Crystal record: Bi2TiWO8 (C2)

Bi2TiWO8 was modelled from Bi2TiMoO8 (C2; itself made from BiVO4 by substitution) by replacing Mo by W.

PBE: plane-wave DFT (VASP), gave the structure
G0W0@PBE: many-body GW (VASP), at the PBE geometry
PET-MAD-S 1.6: machine-learned potential, relaxed for itself

Computing times, on virtual CPUs of a shared server
Method | k-points | One run
PBE (VASP) | 5×5×7 | not given
MS2 (GPAW) | 5×5×7 | 16 min on 8 CPUs
HSE06 (VASP) | 3×3×4 | not given
G0W0@PBE (VASP) | 2×2×3 | not given
PET-MAD-S 1.6 | n/a | under 1 s on 1 CPU
One run is the wall time to compute the 12-atom cell from scratch, at fixed geometry with those k-points, plus any analysis of its bands, orbitals and charges, which differs between methods.

The G0W0@PBE k-mesh misses a band edge, which was reached by a step of 0.31 eV along the PBE bands. Spin-orbit coupling is left out of the properties listed below, though the crystal holds Bi and W. In PBE, the conduction edge lies off the points of symmetry and was only roughly located, which at times puts the electron mass 10% or more off. In PBE, the valence edge lies off the points of symmetry and was only roughly located, which at times puts the hole mass 10% or more off.

data_Bi2TiWO8
_symmetry_space_group_name_H-M 'C2'
_symmetry_Int_Tables_number 5
_cell_length_a 7.118
_cell_length_b 11.452
_cell_length_c 5.049
_cell_angle_alpha 90
_cell_angle_beta 129.16
_cell_angle_gamma 90
loop_
_atom_site_label
_atom_site_fract_x
_atom_site_fract_y
_atom_site_fract_z
O1 0.357 0.4484 0.0865
O2 0.3484 0.0452 0.594
O3 0.2556 0.2864 0.5468
O4 0.2878 0.2162 0.0559
Ti1 0 0.6458 0.5
W1 0 0.8373 0
Bi1 0 0.1254 0.5
Bi2 0 0.399 0

Band gap (eV): PBE gives 2.14, G0W0@PBE gives 3.00
Formation energy (eV/atom): PBE gives −2.025
Volume per atom (Å³): PBE gives 13.30, PET-MAD-S 1.6 gives 12.85
Bulk modulus (GPa): PET-MAD-S 1.6 gives 112
Harmonic-mean electron mass (m_e): PBE gives 0.847
Harmonic-mean hole mass (m_e): PBE gives 0.73

In PBE the gap is indirect; the valence edge is mainly O p; the conduction edge is mainly W d. Local-orbital PBEsol in the program CP2K has no result, as its relaxation didn't settle in 14 steps.

At 0 K, PET-MAD-S 1.6 finds no imaginary vibration in a supercell of 24 atoms.